Crystal record: LaBiAl2O6 (Imm2)

LaBiAl2O6 was derived from LaYAl2O6 (Imm2; itself made from LaAlO3 by substitution) by replacing Y by Bi.

Method
The geometry is from PBE (Quantum ESPRESSO, 90 Ry cutoff) under symmetry constraints. Single-point runs followed with G0W0@PBE (VASP) and rSCAN (VASP). Values from the machine-learned potential MACE-MPA-0 follow a separate relaxation.

Computing times, on virtual CPUs of a shared server
Method | k-points | One run
PBE (Quantum ESPRESSO) | 7×7×7 | 5.5 min on 8 CPUs
rSCAN (VASP) | 7×7×7 | not given
HSE06 (VASP) | 4×4×4 | not given
G0W0@PBE (VASP) | 3×3×3 | not given
MACE-MPA-0 | n/a | under 1 s on 1 CPU
One run is the wall time to compute the 10-atom cell from scratch, at fixed geometry with those k-points, plus any analysis of its bands, orbitals and charges, which differs between methods.

The G0W0@PBE k-mesh misses a band edge, which was reached by a step of 0.84 eV along the PBE bands. Spin-orbit coupling is left out of the properties listed below, though the crystal holds Bi.

Structure
The crystal is orthorhombic (Imm2). Its primitive cell in extended XYZ format, in Å:
10
Lattice="2.697 -3.7969 2.7156 -2.697 3.7969 2.7156 -2.697 -3.7969 -2.7156" pbc="T T T"
O -1.373 1.649 1.396
O -1.324 -2.148 -1.32
O -1.373 -1.649 1.396
O -1.324 -5.446 -1.32
O 0 -3.797 2.419
O 0 0 3.026
Al -2.697 -1.902 -0.005
Al 0 -1.895 2.71
Bi -2.697 0 2.574
La 0 0 5.419

Al has 6 O at 1.92 to 1.94 Å.

Properties
Property | Method and value
Band gap (eV) | PBE gives 2.92, G0W0@PBE gives 4.39, rSCAN gives 3.37
Formation energy (eV/atom) | PBE gives −2.652, MACE-MPA-0 gives −2.832
Volume per atom (Å³) | PBE gives 11.12, MACE-MPA-0 gives 11.26

In PBE the gap is indirect; the valence edge is mainly O p; the conduction edge is mainly Bi p.

Stability
At 0 K, MACE-MPA-0 finds it unstable, with imaginary vibration at the zone centre (down to 55i cm⁻¹).